Relaxed structures: Fe3Ag

In Fe3Ag, every Ag atom was replaced by Li, Zn or Au. Each began in the structure of Fe3Ag, and the atoms and the lattice relaxed within its symmetry.

Fe3Ag (Pm-3m), spin-polarized, relaxed in LDA (VASP):
{"group": "Pm-3m", "cell": {"a": 3.633}, "sites": [["Ag", "1b", 0.5, 0.5, 0.5], ["Fe", "3d", 0, 0, 0.5]]}

Fe3Ag (Pm-3m), spin-polarized, relaxed in PBE (SIESTA):
{"group": "Pm-3m", "cell": {"a": 3.77}, "sites": [["Ag", "1b", 0.5, 0.5, 0.5], ["Fe", "3d", 0, 0, 0.5]]}

Fe3Li (Pm-3m), spin-polarized, relaxed in LDA (VASP):
{"group": "Pm-3m", "cell": {"a": 3.434}, "sites": [["Fe", "3d", 0, 0, 0.5], ["Li", "1b", 0.5, 0.5, 0.5]]}

Fe3Zn (Pm-3m), spin-polarized, relaxed in LDA (VASP):
{"group": "Pm-3m", "cell": {"a": 3.516}, "sites": [["Fe", "3d", 0, 0, 0.5], ["Zn", "1b", 0.5, 0.5, 0.5]]}

Fe3Au (Pm-3m), spin-polarized, relaxed in PBEsol (our DFT code):
{"group": "Pm-3m", "cell": {"a": 3.703}, "sites": [["Au", "1b", 0.5, 0.5, 0.5], ["Fe", "3d", 0, 0, 0.5]]}

Fe3Au (Pm-3m), spin-polarized, relaxed in LDA (VASP):
{"group": "Pm-3m", "cell": {"a": 3.661}, "sites": [["Au", "1b", 0.5, 0.5, 0.5], ["Fe", "3d", 0, 0, 0.5]]}

Fe3Au (Pm-3m), spin-polarized, relaxed in r2SCAN (our DFT code):
{"group": "Pm-3m", "cell": {"a": 3.782}, "sites": [["Au", "1b", 0.5, 0.5, 0.5], ["Fe", "3d", 0, 0, 0.5]]}

Fe3Au (Pm-3m), spin-polarized, relaxed in PBE (SIESTA):
{"group": "Pm-3m", "cell": {"a": 3.785}, "sites": [["Au", "1b", 0.5, 0.5, 0.5], ["Fe", "3d", 0, 0, 0.5]]}

Fe3Zn (Pm-3m), held on the lattice of Fe3Ag, spin-polarized, relaxed in PBEsol (our DFT code):
{"group": "Pm-3m", "cell": {"a": 3.694}, "sites": [["Fe", "3d", 0, 0, 0.5], ["Zn", "1b", 0.5, 0.5, 0.5]]}

Fe3Zn (Pm-3m), held on the lattice of Fe3Ag, spin-polarized, relaxed in LDA (VASP):
{"group": "Pm-3m", "cell": {"a": 3.633}, "sites": [["Fe", "3d", 0, 0, 0.5], ["Zn", "1b", 0.5, 0.5, 0.5]]}
